Relaxed structures: CoPtNiSi3

Superlattices of CoPtNiSi3 and CoCuNiSi3 were built with (11-20) interfaces. Each has n planes of Pt and then n of Cu, and n was varied. Indices refer to the conventional cell of the ordered crystal (R3m). Each stands free: its atoms and lattice relaxed, so the two kinds of layer share one in-plane lattice. The two pure crystals are given unstrained, in the same structure.

CoPtNiSi3 (R3m), relaxed in PBEsol (VASP):
{"group": "R3m", "cell": {"a": 3.719, "c": 20.139}, "sites": [["Co", "3a", 0, 0, 0.511], ["Ni", "3a", 0, 0, 0.9934], ["Pt", "3a", 0, 0, 0.1165], ["Si", "3a", 0, 0, 0.3812], ["Si", "3a", 0, 0, 0.6206], ["Si", "3a", 0, 0, 0.8772]]}

Co2CuPtNi2Si6 (Pm), 1 + 1 superlattice, relaxed in PBEsol (VASP):
{"group": "Pm", "cell": {"a": 6.524, "b": 3.745, "c": 6.821, "beta": 108.9}, "sites": [["Co", "1a", 0.4935, 0, 0.4711], ["Co", "1b", 0.9924, 0.5, 0.4806], ["Cu", "1a", 0.8784, 0, 0.6426], ["Ni", "1a", 0.0043, 0, 0.0134], ["Ni", "1b", 0.5036, 0.5, 0.0159], ["Pt", "1b", 0.3818, 0.5, 0.6389], ["Si", "1a", 0.1241, 0, 0.3791], ["Si", "1a", 0.3758, 0, 0.1294], ["Si", "1a", 0.6233, 0, 0.8611], ["Si", "1b", 0.1161, 0.5, 0.8575], ["Si", "1b", 0.6307, 0.5, 0.3775], ["Si", "1b", 0.8761, 0.5, 0.1327]]}

Co2CuPtNi2Si6 (Pc), 2 + 2 superlattice, relaxed in PBEsol (VASP):
{"group": "Pc", "cell": {"a": 6.792, "b": 7.529, "c": 6.492, "beta": 108.25}, "sites": [["Co", "2a", 0.4702, 0.1301, 0.4894], ["Co", "2a", 0.4803, 0.3785, 0.9944], ["Cu", "2a", 0.6398, 0.3733, 0.3795], ["Ni", "2a", 0.0067, 0.3752, 0.5058], ["Ni", "2a", 0.0235, 0.1248, 0.0037], ["Pt", "2a", 0.642, 0.1216, 0.8812], ["Si", "2a", 0.1287, 0.1307, 0.3754], ["Si", "2a", 0.1323, 0.3799, 0.878], ["Si", "2a", 0.3759, 0.3781, 0.6264], ["Si", "2a", 0.3819, 0.1275, 0.1257], ["Si", "2a", 0.858, 0.3737, 0.121], ["Si", "2a", 0.8607, 0.124, 0.6194]]}

CoCuNiSi3 (R3m), relaxed in PBEsol (VASP):
{"group": "R3m", "cell": {"a": 3.768, "c": 18.752}, "sites": [["Co", "3a", 0, 0, 0.5057], ["Cu", "3a", 0, 0, 0.1223], ["Ni", "3a", 0, 0, 0.9962], ["Si", "3a", 0, 0, 0.3796], ["Si", "3a", 0, 0, 0.6254], ["Si", "3a", 0, 0, 0.8708]]}
